Computed properties of InGa2B2N5 (P1)

This crystal was built from InGa4As5 (Cm; itself made from GaAs by substitution) by replacing As by N, then replacing 50% of the Ga by B in an ordered pattern.

Structure relaxed by r2SCAN in the program VASP. Also run on that structure: the hybrid HSE06 (VASP).

Computing times, on virtual CPUs of a shared Intel Xeon server
Method | k-points | One run
r2SCAN (VASP) | 4×3×3 | 5.9 min on 2 CPUs
r2SCAN+rVV10 (VASP) | 4×3×3 | 9.8 min on 1 CPU
MS0 (VASP) | 4×3×3 | 9.3 min on 1 CPU
PBE0 (VASP) | 2×2×2 | 8.3 min on 6 CPUs
HSE06 (VASP) | 2×2×2 | 8.9 min on 6 CPUs
One run is the wall time to compute the 20-atom cell from scratch, at fixed geometry with those k-points, plus any analysis of its bands, orbitals and charges, which differs between methods.

The crystal is triclinic (P1). Its primitive cell in POSCAR format:
InGa2B2N5
1.0
-5.0246 1.5819 0.0582
-0.0881 6.0348 0.031
-1.2774 -1.5218 -6.3126
B Ga N In
4 4 10 2
Direct
0.9976 0.9845 0.9832
0.5838 0.3123 0.8234
0.2268 0.5934 0.6083
0.3946 0.6914 0.1933
0.0034 0.5014 0.9778
0.5929 0.8024 0.8245
0.2022 0.0998 0.6093
0.3952 0.1997 0.1895
0.7785 0.0846 0.1828
0.6945 0.6437 0.2092
0.2919 0.9195 0.0673
0.3667 0.4497 0.0457
0.9132 0.2123 0.8541
0.9907 0.739 0.8187
0.5328 0.0774 0.7078
0.5202 0.5101 0.6829
0.2274 0.7722 0.4416
0.1827 0.3598 0.474
0.8128 0.8979 0.4153
0.7922 0.3988 0.3916

At 0 K, the machine-learned potential PET-OMat-S finds no imaginary vibration at the zone centre. Its r2SCAN energy of mixing from InGa4N5 and InB4N5 in the Cm structure is +99 meV/atom.

Property | Method and value
Band gap (eV) | r2SCAN gives 2.35, HSE06 gives 3.26
Formation energy (eV/atom) | r2SCAN gives −0.521
Volume per atom (Å³) | r2SCAN gives 9.53
Harmonic-mean electron mass (m_e) | r2SCAN gives 0.308

In r2SCAN the gap is nearly direct in this ordered cell; the valence edge is mainly N p; the conduction edge is mainly N s and N p.